Crystal record: In5Ga3S8 (P3m1)

In5Ga3S8 was modelled from In5Ga3Se8 (P3m1; itself made from InSe by substitution) by replacing Se by S.

The geometry is from r2SCAN+D3(BJ) (VASP, 450 eV cutoff) under symmetry constraints. Values from rev-vdW-DF2 (Quantum ESPRESSO) and the machine-learned potential MACE-MPA-0+D3(BJ) follow a separate relaxation.

Computing times, on virtual CPUs of a shared Intel Xeon server
Method | k-points | One run
r2SCAN+D3(BJ) (VASP) | 7×7×1 | not given
r2SCAN+D3(BJ) (GPAW) | 7×7×1 | 8 min on 8 CPUs
rev-vdW-DF2 (Quantum ESPRESSO) | 7×7×1 | not given
MACE-MPA-0+D3(BJ) | n/a | under 1 s on 1 CPU
One run is the wall time to compute the 16-atom cell from scratch, at fixed geometry with those k-points, plus any analysis of its bands, orbitals and charges, which differs between methods.

The formation energy's elemental references include the S8 molecule.

The crystal is trigonal (P3m1). Its primitive cell in POSCAR format:
In5Ga3S8
1.0
0 3.2501 1.8765
0 -3.2501 1.8765
32.0518 0 0
Ga S In
3 8 5
Direct
0 0 0.7058
0.3333 0.6667 0.9532
0.3333 0.6667 0.5477
0.6667 0.3333 0.4277
0.6667 0.3333 0.0733
0.3333 0.6667 0.3325
0.3333 0.6667 0.1686
0.6667 0.3333 0.9222
0.6667 0.3333 0.5788
0.3333 0.6667 0.826
0.3333 0.6667 0.6748
0 0 0.2939
0 0 0.2071
0.3333 0.6667 0.4661
0.3333 0.6667 0.0348
0 0 0.7875

Property | r2SCAN+D3(BJ) | rev-vdW-DF2 | MACE-MPA-0+D3(BJ)
Band gap (eV) | 1.31 | 0.65 | n/a
Formation energy (eV/atom) | −0.742 | −0.624 | −0.629
Volume per atom (Å³) | 24.43 | 24.68 | 25.10
Bulk modulus (GPa) | n/a | n/a | 26
Harmonic-mean electron mass (m_e) | 0.217 | n/a | n/a

In r2SCAN+D3(BJ) the gap is direct; the valence edge is mainly S p; the conduction edge is mainly Ga s and S s.

At 0 K, MACE-MPA-0+D3(BJ) finds no imaginary vibration in a supercell of 64 atoms.